Relaxed structures: Sn2O3

In Sn2O3, a fraction x of the O atoms was replaced by S. Every composition used one cell of 10 atoms with 6 of these sites, and the atoms and the lattice relaxed.

Sn2O3 (C2/m), relaxed in r2SCAN+rVV10 (our DFT code):
{"group": "C2/m", "cell": {"a": 14.514, "b": 3.214, "c": 7.874, "beta": 121.6}, "sites": [["O", "4i", 0.0105, 0.5, 0.271], ["O", "4i", 0.1342, 0, 0.6419], ["O", "4i", 0.1801, 0, 0.0164], ["Sn", "4i", 0.1201, 0, 0.3594], ["Sn", "4i", 0.1495, 0.5, 0.8216]]}

Sn2SO2 (Cm), relaxed in r2SCAN+rVV10 (our DFT code):
{"group": "Cm", "cell": {"a": 14.814, "b": 3.369, "c": 8.323, "beta": 113.99}, "sites": [["O", "2a", 0.0073, 0.5, 0.7257], ["O", "2a", 0.1054, 0, 0.5656], ["O", "2a", 0.2127, 0, 0.38], ["O", "2a", 0.385, 0.5, 0.4283], ["S", "2a", 0.3138, 0.5, 0.7311], ["S", "2a", 0.4992, 0, 0.1779], ["Sn", "2a", 0.1015, 0, 0.8161], ["Sn", "2a", 0.1483, 0.5, 0.4595], ["Sn", "2a", 0.362, 0, 0.5555], ["Sn", "2a", 0.3646, 0.5, 0.1603]]}

Sn2SO2 (Cm), relaxed in rVV10 (our DFT code):
{"group": "Cm", "cell": {"a": 15.137, "b": 3.448, "c": 8.37, "beta": 115.35}, "sites": [["O", "2a", 0.0094, 0.5, 0.734], ["O", "2a", 0.1058, 0, 0.5676], ["O", "2a", 0.2108, 0, 0.3757], ["O", "2a", 0.3845, 0.5, 0.4276], ["S", "2a", 0.3164, 0.5, 0.7344], ["S", "2a", 0.4967, 0, 0.1686], ["Sn", "2a", 0.1042, 0, 0.8238], ["Sn", "2a", 0.1471, 0.5, 0.4586], ["Sn", "2a", 0.3624, 0, 0.556], ["Sn", "2a", 0.3628, 0.5, 0.1537]]}

Sn4S3O3 (Cm), relaxed in rVV10 (our DFT code):
{"group": "Cm", "cell": {"a": 15.535, "b": 3.532, "c": 8.686, "beta": 115.71}, "sites": [["O", "2a", 0.1008, 0, 0.5465], ["O", "2a", 0.207, 0, 0.3677], ["O", "2a", 0.3766, 0.5, 0.4243], ["S", "2a", 0.0182, 0.5, 0.7979], ["S", "2a", 0.3044, 0.5, 0.7153], ["S", "2a", 0.4905, 0, 0.1777], ["Sn", "2a", 0.1419, 0, 0.8161], ["Sn", "2a", 0.1435, 0.5, 0.4446], ["Sn", "2a", 0.3536, 0, 0.545], ["Sn", "2a", 0.3635, 0.5, 0.1649]]}

Sn4S5O (Cm), relaxed in rVV10 (our DFT code):
{"group": "Cm", "cell": {"a": 15.38, "b": 3.744, "c": 9.708, "beta": 116.83}, "sites": [["O", "2a", 0.1896, 0, 0.9848], ["S", "2a", 0.0338, 0.5, 0.2384], ["S", "2a", 0.08, 0, 0.627], ["S", "2a", 0.326, 0.5, 0.2965], ["S", "2a", 0.3336, 0.5, 0.9263], ["S", "2a", 0.4965, 0, 0.8672], ["Sn", "2a", 0.1456, 0, 0.4094], ["Sn", "2a", 0.1529, 0.5, 0.8482], ["Sn", "2a", 0.3408, 0, 0.1363], ["Sn", "2a", 0.4013, 0.5, 0.6657]]}

Sn2S3 (C2/m), relaxed in r2SCAN+rVV10 (our DFT code):
{"group": "C2/m", "cell": {"a": 15.578, "b": 3.781, "c": 9.229, "beta": 117.92}, "sites": [["S", "4i", 0.0347, 0.5, 0.2288], ["S", "4i", 0.1265, 0, 0.6393], ["S", "4i", 0.1673, 0, 0.0422], ["Sn", "4i", 0.1456, 0.5, 0.8333], ["Sn", "4i", 0.1533, 0, 0.3722]]}

Sn2S3 (C2/m), relaxed in rVV10 (our DFT code):
{"group": "C2/m", "cell": {"a": 15.858, "b": 3.857, "c": 9.355, "beta": 117.72}, "sites": [["S", "4i", 0.0329, 0.5, 0.2184], ["S", "4i", 0.1264, 0, 0.6368], ["S", "4i", 0.1681, 0, 0.0433], ["Sn", "4i", 0.1449, 0.5, 0.8305], ["Sn", "4i", 0.1514, 0, 0.3602]]}

Sn2S3 (C2/m), relaxed in LDA (SIESTA):
{"group": "C2/m", "cell": {"a": 15.131, "b": 3.794, "c": 9.069, "beta": 117.95}, "sites": [["S", "4i", 0.0378, 0.5, 0.211], ["S", "4i", 0.1233, 0, 0.6306], ["S", "4i", 0.1642, 0, 0.0441], ["Sn", "4i", 0.1431, 0.5, 0.8286], ["Sn", "4i", 0.1605, 0, 0.3651]]}
